Relaxed structures: ThN

The outermost plane of Th on both faces of a (001) film of ThN was replaced by Sc, Ti or Zr. The film has 10 atoms in its cell. They relaxed, at the in-plane lattice that an earlier step gave it.

A (001) film of ThN, about 13 Å thick, relaxed in PBEsol:
10
Lattice="3.6231 0 0 0 3.6231 0 0 0 23.2476" pbc="T T F"
N 1.812 1.812 6.539
Th 0 0 6.605
N 0 0 9.025
Th 1.812 1.812 9.1
Th 0 0 11.624
N 1.812 1.812 11.624
Th 1.812 1.812 14.148
N 0 0 14.222
Th 0 0 16.642
N 1.812 1.812 16.708

A (001) film of ThN, about 13 Å thick, with Sc for the outermost Th, relaxed in PBEsol:
10
Lattice="3.6231 0 0 0 3.6231 0 0 0 23.1673" pbc="T T F"
Sc 0 0 6.774
N 1.812 1.812 6.756
N 0 0 8.842
Th 1.812 1.812 9.03
Th 0 0 11.584
N 1.812 1.812 11.584
Th 1.812 1.812 14.138
N 0 0 14.325
Sc 0 0 16.394
N 1.812 1.812 16.411

A (001) film of ThN, about 13 Å thick, with Ti for the outermost Th, relaxed in PBEsol:
10
Lattice="3.6231 0 0 0 3.6231 0 0 0 23.1673" pbc="T T F"
N 1.812 1.812 6.8
Ti 0 0 6.94
N 0 0 8.882
Th 1.812 1.812 9.058
Th 0 0 11.584
N 1.812 1.812 11.584
Th 1.812 1.812 14.11
N 0 0 14.285
Ti 0 0 16.227
N 1.812 1.812 16.367

A (001) film of ThN, about 13 Å thick, with Zr for the outermost Th, relaxed in PBEsol:
10
Lattice="3.6231 0 0 0 3.6231 0 0 0 23.1673" pbc="T T F"
N 1.812 1.812 6.674
Zr 0 0 6.817
N 0 0 8.93
Th 1.812 1.812 9.063
Th 0 0 11.584
N 1.812 1.812 11.584
Th 1.812 1.812 14.104
N 0 0 14.238
Zr 0 0 16.35
N 1.812 1.812 16.493
